Relaxed structures: RuPtP2F2

In RuPtP2F2 at 1.5 GPa, every Ru atom was replaced by Ti, Mo, Rh or W. Each began in the structure of RuPtP2F2, and the atoms and the lattice relaxed at 1.5 GPa within its symmetry.

TiPtP2F2 (P3m1), at 1.5 GPa, relaxed in rev-vdW-DF2 (VASP):
{"group": "P3m1", "cell": {"a": 3.282, "c": 10.38}, "sites": [["F", "1a", 0, 0, 0.3736], ["F", "1b", "1/3", "2/3", 0.8804], ["P", "1c", "2/3", "1/3", 0.1284], ["P", "1c", "2/3", "1/3", 0.6255], ["Pt", "1b", "1/3", "2/3", 0.5006], ["Ti", "1a", 0, 0, 0.9914]]}

MoPtP2F2 (P3m1), at 1.5 GPa, relaxed in rev-vdW-DF2 (VASP):
{"group": "P3m1", "cell": {"a": 3.209, "c": 10.644}, "sites": [["F", "1a", 0, 0, 0.3689], ["F", "1b", "1/3", "2/3", 0.867], ["Mo", "1a", 0, 0, 0], ["P", "1c", "2/3", "1/3", 0.1366], ["P", "1c", "2/3", "1/3", 0.6268], ["Pt", "1b", "1/3", "2/3", 0.5007]]}

WPtP2F2 (P3m1), at 1.5 GPa, relaxed in rev-vdW-DF2 (VASP):
{"group": "P3m1", "cell": {"a": 3.204, "c": 10.735}, "sites": [["F", "1a", 0, 0, 0.3684], ["F", "1b", "1/3", "2/3", 0.8668], ["P", "1c", "2/3", "1/3", 0.1384], ["P", "1c", "2/3", "1/3", 0.6248], ["Pt", "1b", "1/3", "2/3", 0.4996], ["W", "1a", 0, 0, 0.002]]}
